Relaxed structures: FeRh2Pt

Films of FeRh2Pt with (100) faces were cut to different thicknesses. Each has the bulk's composition, and bare surfaces. The in-plane lattice was held at the bulk's, and all atoms relaxed.

FeRh2Pt (I-4m2), spin-polarized, relaxed in PBEsol (GPAW):
{"group": "I-4m2", "cell": {"a": 3.796, "c": 7.551}, "sites": [["Fe", "2a", 0, 0, 0], ["Pt", "2c", 0, 0.5, 0.25], ["Rh", "2b", 0, 0, 0.5], ["Rh", "2d", 0, 0.5, 0.75]]}

The (100) surface of FeRh2Pt (I-4m2), 3.8 Å film, spin-polarized, relaxed in r2SCAN (VASP):
8
Lattice="7.6286 0 0 0 3.8191 0 0 0 14.8931" pbc="T T F"
Pt 1.942 0 6.504
Rh 5.697 0 6.542
Rh 0.01 1.91 6.524
Fe 3.793 1.91 6.713
Fe 7.607 0 8.18
Rh 3.825 0 8.37
Rh 1.883 1.91 8.351
Pt 5.757 1.91 8.389

The (100) surface of FeRh2Pt (I-4m2), 3.8 Å film, spin-polarized, relaxed in PBEsol (GPAW):
8
Lattice="7.5506 0 0 0 3.7965 0 0 0 14.8931" pbc="T T F"
Pt 1.872 0 6.489
Rh 5.681 0 6.602
Rh 7.54 1.898 6.586
Fe 3.784 1.898 6.651
Fe 0.008 0 8.242
Rh 3.765 0 8.307
Rh 1.906 1.898 8.292
Pt 5.647 1.898 8.404

The (100) surface of FeRh2Pt (I-4m2), 5.7 Å film, spin-polarized, relaxed in r2SCAN (VASP):
12
Lattice="7.6286 0 0 0 3.8191 0 0 0 16.7862" pbc="T T F"
Pt 1.896 0 6.516
Rh 5.759 0 6.51
Rh 0.017 1.91 6.559
Fe 3.784 1.91 6.587
Rh 3.832 0 8.393
Fe 7.572 0 8.393
Rh 1.933 1.91 8.393
Pt 5.708 1.91 8.393
Rh 0.017 1.91 10.227
Fe 3.784 1.91 10.2
Pt 1.896 0 10.27
Rh 5.759 0 10.276

The (100) surface of FeRh2Pt (I-4m2), 5.7 Å film, spin-polarized, relaxed in PBEsol (GPAW):
12
Lattice="7.5506 0 0 0 3.7965 0 0 0 16.7862" pbc="T T F"
Pt 1.885 0 6.541
Rh 5.669 0 6.554
Rh 0.003 1.898 6.575
Fe 3.767 1.898 6.565
Rh 3.788 0 8.393
Fe 7.525 0 8.393
Rh 1.917 1.898 8.393
Pt 5.651 1.898 8.393
Pt 1.885 0 10.245
Rh 5.669 0 10.232
Rh 0.003 1.898 10.211
Fe 3.767 1.898 10.221

The (100) surface of FeRh2Pt (I-4m2), 7.6 Å film, spin-polarized, relaxed in r2SCAN (VASP):
16
Lattice="7.6286 0 0 0 3.8191 0 0 0 18.6794" pbc="T T F"
Pt 1.896 0 6.513
Rh 5.746 0 6.535
Fe 3.802 1.91 6.589
Rh 7.628 1.91 6.554
Rh 3.824 0 8.345
Fe 7.616 0 8.338
Rh 1.914 1.91 8.375
Pt 5.718 1.91 8.406
Pt 1.903 0 10.273
Rh 5.729 0 10.305
Rh 0.01 1.91 10.334
Fe 3.801 1.91 10.342
Rh 3.813 0 12.125
Fe 7.616 0 12.091
Rh 1.931 1.91 12.144
Pt 5.71 1.91 12.166

The (100) surface of FeRh2Pt (I-4m2), 7.6 Å film, spin-polarized, relaxed in PBEsol (GPAW):
16
Lattice="7.5506 0 0 0 3.7965 0 0 0 18.6794" pbc="T T F"
Pt 1.884 0 6.527
Rh 5.669 0 6.563
Fe 3.779 1.898 6.587
Rh 7.545 1.898 6.57
Fe 7.543 0 8.34
Rh 3.781 0 8.358
Rh 1.899 1.898 8.379
Pt 5.654 1.898 8.412
Pt 1.879 0 10.267
Rh 5.674 0 10.3
Rh 0.005 1.898 10.321
Fe 3.767 1.898 10.34
Fe 0.004 0 12.093
Rh 3.769 0 12.11
Rh 1.894 1.898 12.117
Pt 5.659 1.898 12.152
